Relaxed structures from a DFT study of Se on N's site in Si2ON2 (Cmc21)

They can include metastable forms and reference structures, such as a clean host or a free molecule. Learned potentials proposed many of the starting structures, and made any amorphous part.

A periodic cell (N63O32SeSi64, charge -1), relaxed in r2SCAN:
160
Lattice="-8.8846 0 9.712 8.8846 0 9.712 -8.8846 11.0019 0" pbc="T T T"
N -6.417 7.593 0.776
Si -2.88 1.919 2.42
Si -1.628 4.692 2.421
Si -6.025 7.448 2.441
Si -7.345 10.245 2.607
O -4.445 7.154 2.667
O -8.921 9.812 2.675
N -1.96 0.675 3.167
N -2.532 3.435 3.177
N -6.896 6.173 3.185
N -6.42 8.918 3.242
Si 1.563 0.682 4.718
Si -1.577 0.813 4.835
Si -7.325 6.302 4.84
Si -11.764 9.075 4.848
Si -6.012 3.555 4.851
Si -2.876 3.575 4.859
Si -1.552 6.317 4.851
Si -5.995 9.012 4.899
O 0.006 1.1 5.025
O -4.447 3.914 5.117
O -8.898 6.632 5.085
O -4.419 9.269 5.179
N -6.34 2.028 5.586
N 2.441 1.981 5.561
N -2.495 2.057 5.593
N -6.988 4.78 5.574
N -1.931 4.809 5.6
N -6.391 7.507 5.629
N -2.436 7.566 5.624
N -10.833 10.311 5.598
N -6.911 10.26 5.63
Si 2.851 1.865 7.23
Si -7.372 4.663 7.24
Si -6.013 1.904 7.271
Si -2.845 1.922 7.278
Si -1.544 4.661 7.274
Si 1.609 4.655 7.275
Si -11.768 7.44 7.287
Si -6.003 7.381 7.292
Si -2.848 7.41 7.284
Si -7.306 10.137 7.287
Si -10.453 10.164 7.272
Si -1.577 10.185 7.274
O -4.43 1.634 7.531
O 4.434 1.564 7.484
O -8.94 4.376 7.516
O 0.033 4.36 7.501
O -4.424 7.077 7.523
O -8.883 9.812 7.511
N 1.954 0.64 8.038
N -1.926 0.668 8.017
N -6.486 3.406 7.957
N -2.415 3.404 8.023
N 2.509 3.386 8.011
N -6.949 6.15 8.032
N -1.927 6.166 8.04
N 1.964 6.167 8.044
N -11.393 8.943 8.04
N -6.383 8.893 8.044
N -2.495 8.931 8.03
N -6.917 0.664 8.066
N -10.86 6.197 8.052
O -4.456 4.08 9.508
Si -6.011 3.651 9.577
Si -1.561 0.829 9.696
Si 1.585 0.799 9.705
Si 7.339 0.831 9.717
Si 2.875 3.545 9.686
Si -11.759 3.567 9.711
Si -2.909 3.584 9.683
Si -10.48 6.343 9.717
Si -7.327 6.322 9.703
Si -1.575 6.297 9.72
Si 1.584 6.324 9.715
Si -11.764 9.1 9.716
Si -6.002 9.054 9.71
Si -2.854 9.072 9.703
Si -7.272 0.863 9.752
Si -14.932 9.124 9.777
O 0.019 1.121 9.937
O -8.899 6.649 9.949
O -8.86 1.183 9.972
O 4.44 3.861 9.959
O 0.004 6.606 9.956
O -13.341 9.41 9.956
O -4.431 9.379 9.956
N -6.317 2.147 10.376
N -2.481 2.067 10.411
N 2.001 4.818 10.446
N 2.496 2.048 10.459
N 6.404 2.068 10.469
N -10.868 4.833 10.461
N -6.948 4.814 10.452
N -1.983 4.807 10.49
N -6.387 7.548 10.464
N -11.389 7.589 10.474
N -2.48 7.565 10.462
N -10.815 10.321 10.458
N -6.918 10.297 10.466
N -1.936 10.319 10.457
N -15.818 10.391 10.595
O -4.222 3.121 11.784
Si -5.606 2.313 11.93
Si 2.865 1.899 12.131
Si -2.898 2.018 12.113
Si -7.363 4.653 12.122
Si 1.635 4.678 12.117
Si -6.01 7.393 12.136
Si -2.867 7.406 12.131
Si -11.756 7.463 12.148
Si -7.302 10.14 12.135
Si -10.422 10.208 12.136
Si -1.594 10.164 12.133
Si -1.528 4.66 12.152
O 0.065 4.426 12.307
O 4.438 1.566 12.363
O -8.941 4.397 12.354
O -4.438 7.073 12.368
O -8.864 9.774 12.356
Se -4.657 0.537 12.805
N -1.779 0.743 12.846
N 1.944 0.652 12.892
N -6.585 3.339 12.907
N 2.52 3.414 12.884
N -6.924 6.146 12.889
N -10.858 6.197 12.899
N -1.941 6.177 12.896
N -6.375 8.903 12.899
N -2.53 8.928 12.883
N -11.367 8.964 12.905
N -2.186 3.363 13.019
Si -1.527 0.855 14.536
Si -6.05 3.489 14.535
Si 1.589 0.802 14.569
Si -2.83 3.55 14.563
Si -7.278 6.29 14.568
Si -1.596 6.323 14.571
Si -11.721 9.071 14.583
Si -6.017 9.057 14.575
O -4.449 3.787 14.673
O -8.855 6.604 14.789
O -4.449 9.4 14.819
O 0.039 1.147 14.879
N -2.457 2.061 15.349
N -6.89 4.785 15.32
N -6.385 7.554 15.34
N -2.504 7.577 15.325
N -10.825 10.342 15.312
N -6.936 10.297 15.335
N -2.022 4.85 15.356
Si -2.873 1.907 16.993
Si -1.63 4.687 17.006
Si -6.028 7.437 17.024
Si -7.318 10.174 17.012
O -4.453 7.126 17.25
O -8.892 9.857 17.239
N -1.938 0.683 17.764
N -2.528 3.426 17.753
N -6.423 8.936 17.802

A periodic cell (N63O32SeSi64, charge -3), relaxed in r2SCAN:
160
Lattice="-8.8846 0 9.712 8.8846 0 9.712 -8.8846 11.0019 0" pbc="T T T"
N -6.398 7.586 0.784
Se 0.265 1.679 2.152
Si -2.852 1.872 2.424
Si -1.553 4.662 2.436
Si -6.036 7.441 2.453
O -9.038 9.469 2.624
Si -7.531 10.19 2.63
O -4.457 7.085 2.667
N -2.45 3.39 3.182
N -6.939 6.177 3.209
N -6.41 8.902 3.212
N -2.146 0.544 3.261
Si 1.646 0.728 4.362
Si -1.516 0.764 4.845
Si -1.573 6.31 4.848
Si -2.823 3.532 4.854
Si -5.995 3.574 4.893
Si -7.303 6.335 4.88
Si -6.008 9.084 4.855
O 0.063 1.005 5.015
O -4.404 3.853 5.097
O -8.886 6.635 5.117
O -4.411 9.329 5.087
N -2.404 2.048 5.62
N 2.405 2.122 5.552
N -6.911 4.828 5.641
N -1.933 4.804 5.61
N -2.488 7.545 5.615
N -6.393 7.572 5.636
N -10.832 10.278 5.634
N -6.805 10.38 5.594
N -6.387 2.082 5.666
Si 2.771 1.958 7.19
Si -7.276 10.234 7.21
Si -2.81 1.912 7.279
Si -7.283 4.679 7.319
Si -1.56 4.669 7.282
Si 1.585 4.712 7.285
Si -11.764 7.419 7.295
Si -2.873 7.406 7.283
Si -6.024 7.454 7.299
Si -10.424 10.149 7.287
Si -1.6 10.179 7.275
Si -5.983 1.915 7.359
O -4.384 1.641 7.491
O 4.352 1.672 7.475
O -8.869 4.365 7.537
O 0.012 4.389 7.523
O -4.449 7.099 7.53
O -8.846 9.836 7.483
N 6.723 0.607 8.02
N 1.906 0.72 8.037
N -2.441 3.415 8.05
N 2.463 3.456 8.044
N -10.849 6.16 8.045
N -1.957 6.165 8.047
N -2.478 8.898 8.033
N -6.381 8.973 8.037
N -1.915 0.658 8.052
N -6.342 3.46 8.068
N -6.944 6.209 8.058
N 1.945 6.207 8.068
N -11.361 8.918 8.059
N -6.796 0.663 8.153
O -8.922 1.152 9.234
Si 7.316 0.828 9.648
Si -1.579 0.821 9.727
Si 1.569 0.851 9.705
Si 6.01 3.549 9.709
Si -2.845 3.589 9.715
Si 2.861 3.592 9.702
Si -10.467 6.311 9.717
Si -7.312 6.343 9.73
Si -1.568 6.327 9.717
Si 1.579 6.352 9.739
Si -11.783 9.073 9.722
Si -6.019 9.11 9.704
Si -2.86 9.079 9.701
Si -5.942 3.59 9.755
Si -14.966 9.156 9.81
Si -7.388 0.932 9.898
O 4.439 3.919 9.938
O -4.38 4.053 9.924
O -4.437 9.398 9.947
O -0.008 1.145 9.996
O -8.897 6.657 9.956
O -0.001 6.667 9.954
O -13.349 9.41 9.974
N 6.335 2.029 10.441
N -1.942 10.324 10.445
N -6.148 2.071 10.455
N -2.505 2.071 10.47
N 2.475 2.096 10.48
N -10.819 4.791 10.47
N -6.919 4.847 10.48
N -1.889 4.809 10.474
N 1.95 4.834 10.488
N -11.404 7.551 10.466
N -6.414 7.615 10.478
N -2.508 7.559 10.466
N -10.832 10.306 10.473
N -6.919 10.358 10.482
N -15.889 10.361 10.616
Si -11.776 7.407 12.14
Si -2.895 7.403 12.14
Si -1.622 10.118 12.132
Si -10.447 10.169 12.142
Si -2.889 1.924 12.151
Si 2.862 1.948 12.151
Si -7.274 4.738 12.164
Si -1.557 4.669 12.152
Si 1.584 4.681 12.163
Si -6.018 7.47 12.15
Si -7.293 10.208 12.156
Si -6.083 1.948 12.28
O 4.432 1.651 12.367
O 0.013 4.346 12.409
O -4.465 7.051 12.353
O -8.866 9.854 12.378
O -4.427 1.634 12.451
O -8.862 4.575 12.47
N -1.923 0.681 12.885
N 1.939 0.712 12.925
N -2.477 3.433 12.904
N 2.5 3.444 12.929
N -6.252 3.61 12.891
N -10.882 6.161 12.903
N -1.948 6.176 12.902
N -6.954 6.276 12.913
N -11.358 8.911 12.887
N -2.623 8.91 12.893
N -6.35 8.986 12.921
Si -1.578 0.824 14.565
Si 1.573 0.855 14.61
Si -6.013 3.607 14.58
Si -2.881 3.575 14.572
Si -1.575 6.32 14.578
Si -7.312 6.373 14.583
Si -11.733 9.051 14.56
Si -6.031 9.12 14.615
Si -2.9 9.074 14.576
O -0.009 1.176 14.82
O -8.897 6.674 14.813
O -4.426 3.939 14.874
O -4.459 9.413 14.89
N -2.52 2.054 15.311
N -1.922 4.801 15.325
N -6.915 4.886 15.34
N -2.521 7.55 15.33
N -10.811 10.299 15.297
N -6.419 7.621 15.369
N -6.948 10.357 15.371
Si -2.953 1.904 16.975
Si -1.566 4.648 17.001
Si -6.042 7.478 17.047
Si -7.304 10.248 17.077
O -8.9 9.925 17.224
O -4.46 7.144 17.265
N -2.496 3.403 17.744
N -6.438 8.957 17.828

A periodic cell (N63O32SeSi64, charge -2, atomic moments summing to 0.5 μB), relaxed in r2SCAN:
160
Lattice="-8.8846 0 9.712 8.8846 0 9.712 -8.8846 11.0019 0" pbc="T T T"
N -6.412 7.595 0.766
Si -2.838 1.886 2.446
Si -1.551 4.679 2.44
Si -6.05 7.474 2.443
Se 0.46 1.778 2.598
Si -7.392 10.347 2.644
O -4.475 7.102 2.665
O -8.931 9.652 2.67
N -2.449 3.406 3.189
N -6.959 6.197 3.175
N -6.383 8.958 3.202
N -2.064 0.577 3.259
Si 1.489 0.711 4.588
Si -7.312 6.346 4.85
Si -1.586 0.747 4.91
Si -6.003 3.588 4.853
Si -2.845 3.551 4.856
Si -1.578 6.314 4.852
Si -6.003 9.095 4.859
O -4.422 3.891 5.085
O -8.891 6.647 5.115
O -4.413 9.365 5.117
O -0.035 0.892 5.324
N 2.406 2.055 5.491
N -6.375 2.08 5.609
N -2.474 2.052 5.62
N -6.939 4.828 5.595
N -1.938 4.806 5.613
N -6.376 7.565 5.61
N -2.484 7.555 5.621
N -6.858 10.328 5.645
N -10.915 10.262 5.661
Si 2.791 1.909 7.166
Si -5.987 1.939 7.29
Si -2.835 1.914 7.289
Si -7.307 4.692 7.27
Si -1.556 4.667 7.281
Si 1.59 4.688 7.258
Si -11.773 7.405 7.298
Si -6.017 7.445 7.279
Si -2.87 7.41 7.288
Si -10.455 10.138 7.301
Si -7.315 10.19 7.257
Si -1.587 10.171 7.277
O 4.376 1.609 7.441
O -4.411 1.628 7.512
O -8.879 4.353 7.525
O 0.017 4.37 7.512
O -4.445 7.099 7.534
O -8.883 9.802 7.53
N 6.826 0.638 8.032
N -6.86 0.68 8.045
N 1.903 0.701 8.026
N -2.449 3.416 8.045
N 2.489 3.426 7.997
N -6.348 3.476 7.999
N -10.855 6.153 8.048
N -6.955 6.208 8.025
N -1.949 6.167 8.044
N 1.945 6.191 8.041
N -6.381 8.949 8.043
N -2.479 8.91 8.042
N -1.939 0.656 8.052
N -11.385 8.903 8.065
O -8.877 1.176 9.609
Si -1.579 0.817 9.722
Si 1.568 0.841 9.695
Si 7.322 0.816 9.675
Si -7.272 0.872 9.734
Si -11.739 3.547 9.719
Si -5.962 3.624 9.676
Si -2.847 3.586 9.709
Si 2.873 3.574 9.671
Si -10.468 6.317 9.718
Si -1.562 6.321 9.714
Si 1.583 6.342 9.714
Si -7.319 6.353 9.699
Si -11.784 9.066 9.727
Si -6.005 9.097 9.702
Si -2.848 9.079 9.717
Si -14.954 9.144 9.788
O 4.451 3.881 9.932
O -4.397 4.02 9.903
O -8.898 6.674 9.94
O 0.006 6.653 9.946
O -0.007 1.139 9.985
O -13.349 9.409 9.973
O -4.425 9.403 9.957
N -6.223 2.096 10.351
N -6.93 4.849 10.439
N 6.402 2.038 10.476
N -2.498 2.072 10.464
N 2.49 2.083 10.455
N -10.814 4.797 10.473
N -1.905 4.809 10.472
N 1.964 4.824 10.453
N -11.409 7.549 10.473
N -6.393 7.597 10.461
N -2.489 7.56 10.468
N -10.838 10.305 10.472
N -6.923 10.342 10.462
N -1.919 10.318 10.473
N -15.841 10.397 10.58
Si -2.89 1.92 12.14
Si 2.877 1.944 12.126
Si -6.073 1.97 12.121
Si -7.255 4.739 12.13
Si -1.556 4.658 12.147
Si 1.588 4.687 12.13
Si -11.79 7.412 12.146
Si -2.868 7.4 12.14
Si -6.004 7.46 12.132
Si -10.458 10.167 12.14
Si -7.303 10.2 12.132
Si -1.573 10.12 12.163
O -4.447 1.631 12.373
O 4.448 1.635 12.363
O 0.019 4.336 12.381
O -8.85 4.61 12.437
O -4.442 7.08 12.354
O -8.875 9.861 12.375
N -6.183 3.612 12.829
N -1.942 0.677 12.888
N 1.946 0.707 12.891
N -2.482 3.424 12.902
N 2.513 3.45 12.889
N -10.894 6.167 12.91
N -1.939 6.164 12.901
N -6.926 6.259 12.896
N -11.371 8.916 12.894
N -2.549 8.899 12.905
N -6.367 8.971 12.89
Si -6.005 3.574 14.525
Si -1.568 0.82 14.56
Si 1.578 0.846 14.568
Si -2.874 3.559 14.572
Si -7.312 6.345 14.56
Si -1.576 6.31 14.578
Si -2.913 9.041 14.578
Si -11.739 9.06 14.568
Si -6.047 9.09 14.576
O 0.002 1.17 14.799
O -8.893 6.653 14.796
O -4.477 9.376 14.837
O -4.432 3.87 14.888
N -2.496 2.049 15.318
N -6.92 4.839 15.302
N -1.932 4.794 15.326
N -2.529 7.529 15.332
N -6.428 7.599 15.349
N -10.803 10.302 15.307
N -6.958 10.337 15.325
Si -2.927 1.9 16.976
Si -1.577 4.645 17.001
Si -6.041 7.461 17.024
Si -7.307 10.209 17.014
O -8.891 9.91 17.242
O -4.467 7.12 17.253
N -2.496 3.395 17.752
N -6.421 8.958 17.799

A periodic cell (N63O32SeSi64, atomic moments summing to 0.5 μB), relaxed in r2SCAN:
160
Lattice="-8.8846 0 9.712 8.8846 0 9.712 -8.8846 11.0019 0" pbc="T T T"
N -6.374 7.579 0.744
Si -7.556 9.986 2.29
Si -1.544 4.648 2.439
Si -6.01 7.461 2.421
Si -2.863 1.89 2.452
O -9.068 9.429 2.512
O -4.442 7.168 2.701
Se 0.817 1.109 2.938
N -2.462 3.397 3.202
N -6.92 6.213 3.174
N -6.454 8.989 3.159
N -2.021 0.593 3.255
Si -6.013 3.598 4.844
Si -7.317 6.352 4.843
Si -6.052 9.13 4.833
Si -1.681 0.787 4.948
Si -2.893 3.575 4.861
Si -1.584 6.318 4.858
Si 1.355 0.898 5.085
O -4.451 3.979 5.068
O -8.89 6.674 5.092
O -4.466 9.429 5.052
O -0.185 1.15 5.565
N -2.632 2.049 5.617
N -6.345 2.073 5.591
N 2.449 2.093 5.623
N -6.955 4.835 5.59
N -1.942 4.802 5.61
N -6.399 7.607 5.59
N -2.521 7.565 5.597
N -10.877 10.256 5.638
N -6.994 10.348 5.612
Si -6.008 1.933 7.274
Si -2.894 1.923 7.312
Si 2.885 1.935 7.286
Si -7.312 4.685 7.267
Si -1.558 4.669 7.279
Si 1.589 4.67 7.263
Si -11.763 7.401 7.301
Si -6.019 7.433 7.262
Si -2.875 7.414 7.273
Si -10.47 10.148 7.303
Si -7.324 10.168 7.302
Si -1.573 10.162 7.279
O 4.453 1.597 7.496
O -8.877 4.345 7.535
O 0.017 4.346 7.513
O -4.45 7.094 7.513
O -4.455 1.601 7.599
O -8.893 9.835 7.559
N -6.94 0.683 8.001
N -1.964 0.664 8.04
N 1.961 0.683 8.031
N -2.478 3.432 8.036
N 2.521 3.443 8.037
N -6.362 3.458 8.002
N -6.954 6.199 8.015
N -1.936 6.183 8.03
N 1.943 6.183 8.022
N -6.38 8.938 8.028
N -2.501 8.922 8.03
N -10.836 6.165 8.056
N -11.387 8.907 8.059
Si -7.282 0.84 9.679
Si -1.544 0.819 9.696
Si 1.601 0.827 9.707
Si 7.314 0.819 9.706
Si -11.732 3.562 9.728
Si -5.97 3.585 9.676
Si -2.826 3.594 9.712
Si 2.89 3.587 9.709
Si -10.457 6.318 9.725
Si -7.315 6.322 9.694
Si -1.56 6.345 9.704
Si 1.583 6.336 9.695
Si -14.889 9.077 9.677
Si -11.754 9.078 9.727
Si -6.016 9.07 9.703
Si -2.879 9.072 9.699
O 0.029 1.122 9.934
O -8.873 1.154 9.88
O -4.399 3.927 9.936
O 0.014 6.677 9.941
O -4.447 9.384 9.942
O 4.465 3.891 9.966
O -8.885 6.646 9.956
O -13.328 9.422 9.956
N -6.287 2.056 10.39
N -6.922 4.812 10.437
N -15.886 10.282 10.403
N -2.383 2.105 10.454
N 2.51 2.078 10.459
N 6.416 2.056 10.495
N -10.81 4.804 10.48
N -1.911 4.841 10.469
N 1.972 4.836 10.456
N -11.389 7.56 10.477
N -6.401 7.569 10.452
N -2.502 7.571 10.467
N -10.813 10.318 10.469
N -6.911 10.325 10.461
N -1.999 10.334 10.471
Si -5.834 1.896 12.094
Si 2.871 1.932 12.134
Si -2.691 1.957 12.13
Si -7.271 4.66 12.117
Si -1.526 4.709 12.14
Si 1.611 4.702 12.129
Si -6.03 7.408 12.124
Si -2.917 7.385 12.133
Si -1.693 10.086 12.147
Si -10.411 10.162 12.136
Si -7.284 10.169 12.131
Si -11.742 7.426 12.151
O -4.247 1.688 12.335
O -4.476 6.991 12.342
O 4.44 1.604 12.382
O -8.85 4.318 12.381
O 0.044 4.399 12.373
O -8.846 9.79 12.361
N -6.261 3.473 12.839
N -1.821 0.685 12.89
N 1.94 0.688 12.885
N -2.379 3.449 12.918
N 2.51 3.445 12.883
N -10.831 6.163 12.895
N -6.985 6.193 12.872
N -1.942 6.196 12.901
N -11.357 8.938 12.895
N -6.342 8.933 12.88
N -2.665 8.904 12.906
Si -5.985 3.574 14.527
Si -7.328 6.314 14.549
Si -1.529 0.821 14.578
Si 1.592 0.832 14.564
Si -2.829 3.566 14.569
Si -1.576 6.326 14.576
Si -2.937 9.037 14.595
Si -11.769 9.086 14.558
Si -6.037 9.065 14.565
O -4.41 3.846 14.828
O -8.897 6.635 14.826
O 0.032 1.165 14.863
O -4.485 9.388 14.9
N -2.462 2.058 15.323
N -6.921 4.81 15.298
N -1.931 4.817 15.338
N -2.525 7.539 15.336
N -6.405 7.554 15.304
N -10.826 10.314 15.318
N -6.963 10.31 15.3
Si -2.854 1.914 16.988
Si -1.567 4.663 17.009
Si -6.017 7.417 16.973
Si -7.318 10.173 16.977
O -4.453 7.078 17.244
O -8.886 9.835 17.238
N -1.954 0.663 17.75
N -6.374 8.932 17.719
N -2.481 3.412 17.765

A periodic cell (N31O16SeSi32, charge -1), relaxed in r2SCAN:
80
Lattice="8.8846 -5.5009 0 -8.8846 -5.5009 0 0 -5.5009 -9.712" pbc="T T T"
Si -2.854 -12.992 -9.679
Si -1.61 -10.209 -9.678
Si -7.24 -10.141 -9.707
Si -2.835 -7.439 -9.698
Si 2.854 -7.374 -9.688
O -4.426 -12.653 -9.461
O 4.505 -12.456 -9.523
O -0.046 -9.822 -9.446
N 2.665 -14.351 -9.123
N 1.955 -11.617 -8.997
N 2.467 -8.886 -8.958
N -2.435 -14.496 -8.925
N -1.937 -11.733 -8.929
N -2.595 -8.985 -8.931
N -1.861 -6.237 -8.93
N -6.877 -11.599 -8.838
Si -6.074 -8.811 -7.419
Si -1.566 -11.84 -7.256
Si 1.612 -11.683 -7.31
Si 6.068 -9.155 -7.258
Si -3.007 -9.139 -7.255
Si 2.909 -9.016 -7.293
Si -1.551 -6.436 -7.241
O 4.478 -9.414 -7.088
Se -8.238 -9.238 -7.051
Si 1.567 -6.233 -7.067
O 0.028 -11.877 -6.988
O -4.615 -9.441 -7.005
O 0 -6.84 -6.984
N 2.72 -12.793 -6.605
N -2.391 -13.154 -6.504
N -2.093 -10.379 -6.494
N 1.956 -10.204 -6.533
N -2.579 -7.635 -6.509
N 2.604 -7.54 -6.509
N -1.972 -4.935 -6.464
Si 1.54 -4.837 -5.038
Si -1.596 -10.211 -4.851
Si 1.566 -10.135 -4.869
Si -6.042 -7.414 -4.889
Si -2.928 -7.498 -4.821
Si 6.094 -7.501 -4.838
Si 2.939 -7.431 -4.835
Si -1.563 -4.804 -4.791
O -0.026 -9.83 -4.658
O 4.531 -7.193 -4.584
O -4.479 -7.168 -4.508
O -0.003 -4.685 -4.41
N -6.473 -8.957 -4.216
N -1.893 -11.738 -4.093
N 1.922 -11.666 -4.129
N -2.535 -9.005 -4.076
N 6.468 -8.998 -4.07
N 2.507 -8.935 -4.087
N -2.023 -6.28 -4.045
N 2.079 -6.193 -4.05
Si 2.792 -3.567 -2.512
Si -2.932 -9.142 -2.41
Si 2.905 -9.053 -2.425
Si -1.575 -6.412 -2.397
Si 7.328 -6.362 -2.416
Si -7.284 -6.291 -2.441
Si 1.571 -6.308 -2.45
Si -2.821 -3.627 -2.409
O 0.025 -12.08 -2.164
O -4.519 -9.411 -2.233
O 4.481 -9.368 -2.199
O 0.008 -6.716 -2.199
N 2.046 -10.326 -1.667
N -6.405 -7.556 -1.678
N 2.543 -7.516 -1.714
N 1.868 -4.775 -1.697
N -2.054 -10.405 -1.649
N -2.486 -7.657 -1.634
N 6.48 -7.643 -1.641
N -1.964 -4.901 -1.636
Si 2.935 -7.311 -0.079
O 0.037 -9.852 -0.039
Si 7.35 -4.724 -0.016
Si 1.536 -4.608 -0.023

A periodic cell (N63O32SeSi64, charge -2, atomic moments summing to 0.5 μB), relaxed in r2SCAN:
160
Lattice="-8.8846 0 9.712 8.8846 0 9.712 -8.8846 11.0019 0" pbc="T T T"
N -6.404 7.578 0.77
Si -2.874 1.905 2.415
Si -1.615 4.684 2.413
Si -6.014 7.407 2.435
O -4.429 7.109 2.648
O -8.932 9.747 2.614
Si -7.338 10.194 2.597
N -1.957 0.656 3.153
N -2.513 3.422 3.17
N -6.896 6.146 3.191
N -6.438 8.842 3.233
Si 1.649 0.8 4.524
Si -1.52 0.813 4.814
Si -7.315 6.314 4.847
Si -11.749 9.08 4.844
Si -6.004 3.569 4.862
Si -2.853 3.558 4.852
Si -1.554 6.314 4.85
Si -6.002 9.043 4.872
O 0.054 1.11 4.958
O -4.427 3.893 5.11
O -8.892 6.632 5.072
O -4.417 9.231 5.18
N -2.463 2.045 5.587
N -6.359 2.057 5.611
N 2.473 2.067 5.569
N -6.953 4.801 5.602
N -1.921 4.801 5.596
N -6.412 7.541 5.631
N -2.448 7.554 5.62
N -10.807 10.312 5.584
N -6.857 10.352 5.562
Si 2.852 1.916 7.219
Si -7.28 10.208 7.211
Si -6.014 1.924 7.297
Si -2.838 1.912 7.267
Si -7.337 4.675 7.272
Si -1.548 4.66 7.274
Si 1.603 4.692 7.286
Si -11.755 7.436 7.277
Si -6.016 7.422 7.285
Si -2.861 7.409 7.278
Si -10.43 10.169 7.257
Si -1.578 10.182 7.267
O -4.426 1.632 7.51
O 4.429 1.596 7.514
O -8.912 4.381 7.525
O 0.03 4.378 7.518
O -4.438 7.094 7.522
O -8.853 9.849 7.461
N -1.928 0.662 8.019
N 1.95 0.687 8.023
N -6.461 3.419 8.017
N -2.423 3.4 8.018
N 2.509 3.43 8.023
N -10.851 6.19 8.041
N -6.944 6.181 8.037
N -1.948 6.161 8.039
N -11.359 8.937 8.029
N -6.386 8.946 8.015
N -2.489 8.924 8.024
N -6.92 0.681 8.081
N 1.954 6.2 8.054
O -4.454 4.017 9.607
Si -1.571 0.831 9.703
Si 1.577 0.83 9.688
Si 7.31 0.817 9.707
Si -11.759 3.569 9.703
Si -6.02 3.615 9.674
Si -2.899 3.562 9.683
Si 2.873 3.566 9.692
Si -10.47 6.336 9.708
Si -7.314 6.341 9.706
Si -1.589 6.294 9.718
Si 1.573 6.333 9.722
Si -11.748 9.092 9.704
Si -6.022 9.094 9.685
Si -2.873 9.064 9.692
Si -7.297 0.846 9.775
Si -14.929 9.116 9.769
O 0.008 1.149 9.929
O -8.893 6.649 9.943
O -13.33 9.384 9.921
O -4.444 9.392 9.931
O -8.893 1.142 9.96
O 4.441 3.882 9.956
O -0.011 6.616 9.957
N -2.506 2.056 10.425
N -1.97 10.311 10.448
N -6.418 2.138 10.468
N 2.493 2.068 10.462
N 6.384 2.063 10.458
N -10.865 4.83 10.455
N -1.977 4.795 10.48
N 1.982 4.823 10.455
N -6.924 4.855 10.474
N -11.376 7.582 10.465
N -6.403 7.597 10.457
N -2.507 7.555 10.456
N -10.803 10.313 10.455
N -6.923 10.335 10.461
N -15.839 10.35 10.562
O -4.357 2.943 11.912
Si 2.864 1.912 12.133
Si -2.988 1.959 12.121
Si -5.796 2.17 12.115
Si -1.549 4.634 12.148
Si -7.351 4.727 12.141
Si 1.615 4.666 12.126
Si -11.744 7.447 12.138
Si -6.023 7.445 12.131
Si -2.882 7.397 12.13
Si -1.593 10.141 12.116
Si -10.421 10.205 12.138
Si -7.301 10.174 12.133
O -8.929 4.412 12.33
O 0.046 4.398 12.322
O 4.437 1.573 12.366
O -4.458 7.079 12.366
O -8.855 9.781 12.356
Se -4.617 0.303 12.651
N -1.77 0.741 12.846
N 1.93 0.683 12.9
N 2.521 3.419 12.895
N -10.85 6.185 12.897
N -6.984 6.247 12.89
N -1.954 6.163 12.887
N -11.339 8.936 12.903
N -2.539 8.917 12.878
N -6.345 8.961 12.896
N -2.246 3.35 12.992
N -6.544 3.511 12.96
Si -1.539 0.848 14.531
Si 1.58 0.83 14.582
Si -6.03 3.581 14.569
Si -2.837 3.557 14.556
Si -7.293 6.348 14.577
Si -1.587 6.316 14.559
Si -11.726 9.061 14.573
Si -6.002 9.097 14.578
O -4.426 3.877 14.742
O -8.871 6.641 14.82
O -4.431 9.419 14.829
O 0.025 1.155 14.892
N -2.479 2.056 15.335
N -1.975 4.834 15.341
N -6.888 4.864 15.348
N -6.386 7.599 15.34
N -2.5 7.571 15.314
N -10.824 10.33 15.305
N -6.924 10.329 15.343
Si -2.882 1.912 16.985
Si -1.603 4.681 16.997
Si -6.022 7.455 17.021
Si -7.311 10.193 17.021
O -4.445 7.134 17.241
O -8.889 9.869 17.234
N -2.51 3.426 17.748
N -1.957 0.677 17.752
N -6.411 8.949 17.793

A periodic cell (N31O16SeSi32, charge +1), relaxed in HSE06:
80
Lattice="8.8846 -5.5009 0 -8.8846 -5.5009 0 0 -5.5009 -9.712" pbc="T T T"
Si -2.818 -12.95 -9.681
Si -1.567 -10.187 -9.701
Si 7.338 -10.199 -9.703
Si -2.848 -7.438 -9.705
O 0.035 -15.363 -9.507
O 4.471 -12.565 -9.483
O 0.002 -9.819 -9.483
O -4.39 -12.605 -9.448
N 2.576 -14.385 -9.071
N -6.931 -11.695 -9.032
N 1.975 -11.638 -8.998
N 2.514 -8.895 -8.972
N -2.439 -14.456 -8.921
N -1.894 -11.703 -8.934
N 6.929 -11.689 -8.932
N -2.502 -8.952 -8.932
Si 1.419 -6.577 -7.456
Si -5.868 -8.883 -7.43
Si -1.512 -11.863 -7.265
Si 1.624 -11.757 -7.32
Si -2.859 -9.142 -7.264
Si 2.929 -9.056 -7.304
Si 6.079 -9.114 -7.253
Si -1.633 -6.419 -7.267
O -0.103 -7.01 -7.167
O 0.076 -12.159 -7.033
O -4.453 -9.513 -7.039
O 4.489 -9.392 -7.031
Se -7.735 -9.933 -6.757
N 2.666 -12.937 -6.587
N 1.952 -10.253 -6.559
N 2.512 -7.525 -6.567
N -2.417 -13.116 -6.499
N -1.928 -10.364 -6.508
N -2.589 -7.617 -6.501
N -1.891 -4.887 -6.473
Si 1.581 -10.135 -4.881
Si -5.988 -7.384 -4.868
Si 2.865 -7.368 -4.881
Si -1.555 -10.212 -4.834
Si -2.883 -7.483 -4.813
Si 6.004 -7.433 -4.85
Si -1.655 -4.713 -4.763
O 4.435 -7.027 -4.677
O 0.011 -9.85 -4.614
Si 1.406 -4.597 -4.567
O -4.436 -7.143 -4.517
O -0.146 -4.338 -4.221
N -1.923 -11.725 -4.084
N 1.962 -11.651 -4.139
N -2.488 -8.984 -4.078
N 6.27 -8.964 -4.093
N -6.411 -8.882 -4.088
N 2.507 -8.885 -4.135
N -1.966 -6.243 -4.064
N 1.912 -6.152 -4.101
Si 2.878 -9.049 -2.463
Si -7.288 -6.313 -2.461
Si -2.844 -9.123 -2.403
Si -1.576 -6.363 -2.394
Si 7.345 -6.368 -2.417
Si 1.56 -6.313 -2.418
Si -2.891 -3.6 -2.4
Si 2.915 -3.549 -2.424
O 0.04 -12.175 -2.195
O -4.423 -9.433 -2.178
O 0.005 -6.652 -2.151
O 4.423 -9.387 -2.141
N -1.931 -10.368 -1.653
N 1.948 -10.293 -1.725
N 6.43 -7.609 -1.653
N -6.319 -7.532 -1.706
N 2.53 -7.526 -1.726
N 1.938 -4.779 -1.703
N -2.461 -7.624 -1.638
N -1.982 -4.857 -1.649
Si 2.911 -7.352 -0.077
Si -7.278 -4.655 -0.059
Si 1.571 -4.627 -0.025
Si 2.938 -1.909 -0.043
